Relaxed structures: SnBi2Sb2Te7

The amount of Si in SnBi2Sb2Te7 was varied, by putting it in place of one Sb atom in cells of 36 and 24 atoms. In each cell the atoms and the lattice relaxed.

Si substituting for Sb in SnBi2Sb2Te7 (P-3m1), 16.7% Si, spin-polarized, relaxed in PBE+D3(BJ) (VASP):
{"group": "P31m", "cell": {"a": 7.478, "c": 23.513}, "sites": [["Bi", "1a", 0, 0, 0.829], ["Bi", "2b", "1/3", "2/3", 0.8316], ["Bi", "3c", 0, 0.6664, 0.1681], ["Sb", "2b", "1/3", "2/3", 0.5816], ["Sb", "3c", 0, 0.6623, 0.422], ["Si", "1a", 0, 0, 0.5821], ["Sn", "3c", 0, 0.3335, 0.9994], ["Te", "1a", 0, 0, 0.079], ["Te", "1a", 0, 0, 0.3498], ["Te", "2b", "1/3", "2/3", 0.0793], ["Te", "2b", "1/3", "2/3", 0.3483], ["Te", "3c", 0, 0.3232, 0.5029], ["Te", "3c", 0, 0.3335, 0.2437], ["Te", "3c", 0, 0.3382, 0.7553], ["Te", "3c", 0, 0.6679, 0.9198], ["Te", "3c", 0, 0.6918, 0.6484]]}

Si substituting for Sb in SnBi2Sb2Te7 (P-3m1), 25% Si, relaxed in PBE+D3(BJ) (VASP) (doubtful: the result may have an error that comes from the set-up or the analysis):
24
Lattice="4.3024 0 0 -2.1512 3.726 0 0 0 47.4155" pbc="T T T"
Sn 0 0 0.179
Te 0 2.484 2.026
Bi 2.151 1.242 4.17
Te 0 0 5.935
Te 0 2.484 8.426
Si 2.151 1.242 9.855
Te 0 0 11.743
Sb 0 2.484 13.576
Te 2.151 1.242 15.339
Te 0 0 17.803
Bi 0 2.484 19.574
Te 2.151 1.242 21.722
Sn 0 0 23.562
Te 0 2.484 25.48
Bi 2.151 1.242 27.541
Te 0 0 29.327
Te 0 2.484 31.928
Sb 2.151 1.242 33.632
Te 0 0 35.579
Sb 0 2.484 37.523
Te 2.151 1.242 39.228
Te 0 0 41.832
Bi 0 2.484 43.616
Te 2.151 1.242 45.682
